Relaxed structures: TiCr2

The amount of Sb in TiCr2 was varied, by putting it in place of one Ti atom in cells of 24 and 12 atoms. In each cell the atoms and the lattice relaxed.

TiCr2 (Fd-3m), relaxed in HISS+SOC (our DFT code):
{"group": "Fd-3m", "origin": 2, "cell": {"a": 6.751}, "sites": [["Cr", "16d", 0, 0, 0.5], ["Ti", "8a", 0.125, 0.125, 0.125]]}

TiCr2 (Fd-3m), relaxed in rev-vdW-DF2 (CP2K):
{"group": "Fd-3m", "origin": 2, "cell": {"a": 6.817}, "sites": [["Cr", "16d", 0, 0, 0.5], ["Ti", "8a", 0.125, 0.125, 0.125]]}

Sb substituting for Ti in TiCr2 (Fd-3m), 12.5% Sb, relaxed in r2SCAN (our DFT code):
{"group": "P-43m", "cell": {"a": 6.836}, "sites": [["Cr", "4e", 0.1254, 0.1254, 0.1254], ["Cr", "12i", 0.123, 0.3745, 0.3745], ["Sb", "1b", 0.5, 0.5, 0.5], ["Ti", "3d", 0, 0, 0.5], ["Ti", "4e", 0.2481, 0.2481, 0.7519]]}

Sb substituting for Ti in TiCr2 (Fd-3m), 12.5% Sb, relaxed in PBEsol (our DFT code):
{"group": "P-43m", "cell": {"a": 6.793}, "sites": [["Cr", "4e", 0.1253, 0.1253, 0.1253], ["Cr", "12i", 0.123, 0.3744, 0.3744], ["Sb", "1b", 0.5, 0.5, 0.5], ["Ti", "3d", 0, 0, 0.5], ["Ti", "4e", 0.248, 0.248, 0.752]]}

Sb substituting for Ti in TiCr2 (Fd-3m), 12.5% Sb, relaxed in LDA (VASP):
{"group": "P-43m", "cell": {"a": 6.722}, "sites": [["Cr", "4e", 0.1253, 0.1253, 0.1253], ["Cr", "12i", 0.1224, 0.3743, 0.3743], ["Sb", "1b", 0.5, 0.5, 0.5], ["Ti", "3d", 0, 0, 0.5], ["Ti", "4e", 0.2479, 0.2479, 0.7521]]}

Sb substituting for Ti in TiCr2 (Fd-3m), 12.5% Sb, relaxed in r2SCAN+SOC (our DFT code):
{"group": "P-43m", "cell": {"a": 6.836}, "sites": [["Cr", "4e", 0.1254, 0.1254, 0.1254], ["Cr", "12i", 0.123, 0.3745, 0.3745], ["Sb", "1b", 0.5, 0.5, 0.5], ["Ti", "3d", 0, 0, 0.5], ["Ti", "4e", 0.2481, 0.2481, 0.7519]]}

Sb substituting for Ti in TiCr2 (Fd-3m), 12.5% Sb, relaxed in HSE06 (our DFT code):
{"group": "P-43m", "cell": {"a": 6.793}, "sites": [["Cr", "4e", 0.1258, 0.1258, 0.1258], ["Cr", "12i", 0.1227, 0.3745, 0.3745], ["Sb", "1b", 0.5, 0.5, 0.5], ["Ti", "3d", 0, 0, 0.5], ["Ti", "4e", 0.2479, 0.2479, 0.7521]]}

Sb substituting for Ti in TiCr2 (Fd-3m), 12.5% Sb, relaxed in rev-vdW-DF2 (CP2K):
{"group": "P-43m", "cell": {"a": 6.836}, "sites": [["Cr", "4e", 0.1253, 0.1253, 0.1253], ["Cr", "12i", 0.1223, 0.3741, 0.3741], ["Sb", "1b", 0.5, 0.5, 0.5], ["Ti", "3d", 0, 0, 0.5], ["Ti", "4e", 0.2475, 0.2475, 0.7525]]}

Sb substituting for Ti in TiCr2 (Fd-3m), 25% Sb, relaxed in r2SCAN (our DFT code):
{"group": "P-4m2", "cell": {"a": 4.843, "c": 6.841}, "sites": [["Cr", "4j", 0, 0.2512, 0.1234], ["Cr", "4k", 0.2527, 0.5, 0.3731], ["Sb", "1d", 0, 0, 0.5], ["Ti", "1b", 0.5, 0.5, 0], ["Ti", "2g", 0, 0.5, 0.7525]]}

Sb substituting for Ti in TiCr2 (Fd-3m), 25% Sb, relaxed in PBEsol (our DFT code):
{"group": "P-4m2", "cell": {"a": 4.812, "c": 6.801}, "sites": [["Cr", "4j", 0, 0.2512, 0.1233], ["Cr", "4k", 0.2525, 0.5, 0.3728], ["Sb", "1d", 0, 0, 0.5], ["Ti", "1b", 0.5, 0.5, 0], ["Ti", "2g", 0, 0.5, 0.7528]]}

Sb substituting for Ti in TiCr2 (Fd-3m), 25% Sb, relaxed in LDA (VASP):
{"group": "P-4m2", "cell": {"a": 4.764, "c": 6.737}, "sites": [["Cr", "4j", 0, 0.2514, 0.1227], ["Cr", "4k", 0.2534, 0.5, 0.3724], ["Sb", "1d", 0, 0, 0.5], ["Ti", "1b", 0.5, 0.5, 0], ["Ti", "2g", 0, 0.5, 0.753]]}

Sb substituting for Ti in TiCr2 (Fd-3m), 25% Sb, relaxed in r2SCAN+SOC (our DFT code):
{"group": "P-4m2", "cell": {"a": 4.843, "c": 6.841}, "sites": [["Cr", "4j", 0, 0.2512, 0.1234], ["Cr", "4k", 0.2526, 0.5, 0.3731], ["Sb", "1d", 0, 0, 0.5], ["Ti", "1b", 0.5, 0.5, 0], ["Ti", "2g", 0, 0.5, 0.7526]]}

Sb substituting for Ti in TiCr2 (Fd-3m), 25% Sb, relaxed in HSE06 (our DFT code):
{"group": "P-4m2", "cell": {"a": 4.814, "c": 6.796}, "sites": [["Cr", "4j", 0, 0.2518, 0.1232], ["Cr", "4k", 0.2538, 0.5, 0.3734], ["Sb", "1d", 0, 0, 0.5], ["Ti", "1b", 0.5, 0.5, 0], ["Ti", "2g", 0, 0.5, 0.7523]]}

Sb substituting for Ti in TiCr2 (Fd-3m), 25% Sb, relaxed in HISS+SOC (our DFT code):
{"group": "P-4m2", "cell": {"a": 4.803, "c": 6.768}, "sites": [["Cr", "4j", 0, 0.2521, 0.1228], ["Cr", "4k", 0.2555, 0.5, 0.3737], ["Sb", "1d", 0, 0, 0.5], ["Ti", "1b", 0.5, 0.5, 0], ["Ti", "2g", 0, 0.5, 0.7522]]}

Sb substituting for Ti in TiCr2 (Fd-3m), 25% Sb, relaxed in rev-vdW-DF2 (CP2K):
{"group": "P-4m2", "cell": {"a": 4.848, "c": 6.852}, "sites": [["Cr", "4j", 0, 0.2516, 0.1225], ["Cr", "4k", 0.2534, 0.5, 0.3722], ["Sb", "1d", 0, 0, 0.5], ["Ti", "1b", 0.5, 0.5, 0], ["Ti", "2g", 0, 0.5, 0.7539]]}
